Relaxed structures: Cs2GeF6

In Cs2GeF6, one Ge atom in 4 was replaced by B, Al or Sn. All runs used one cell of 36 atoms, in which the atoms and the lattice relaxed.

Sn substituting for Ge in Cs2GeF6 (Fm-3m), 1 in 4, relaxed in r2SCAN (VASP):
{"group": "Pm-3m", "cell": {"a": 9.009}, "sites": [["Cs", "8g", 0.2523, 0.2523, 0.2523], ["F", "6e", 0, 0, 0.22], ["F", "6f", 0.2018, 0.5, 0.5], ["F", "12h", 0, 0.2989, 0.5], ["Ge", "3c", 0, 0.5, 0.5], ["Sn", "1a", 0, 0, 0]]}

Sn substituting for Ge in Cs2GeF6 (Fm-3m), 1 in 4, relaxed in PBEsol (GPAW):
{"group": "Pm-3m", "cell": {"a": 8.98}, "sites": [["Cs", "8g", 0.2522, 0.2522, 0.2522], ["F", "6e", 0, 0, 0.2205], ["F", "6f", 0.2037, 0.5, 0.5], ["F", "12h", 0, 0.2969, 0.5], ["Ge", "3c", 0, 0.5, 0.5], ["Sn", "1a", 0, 0, 0]]}
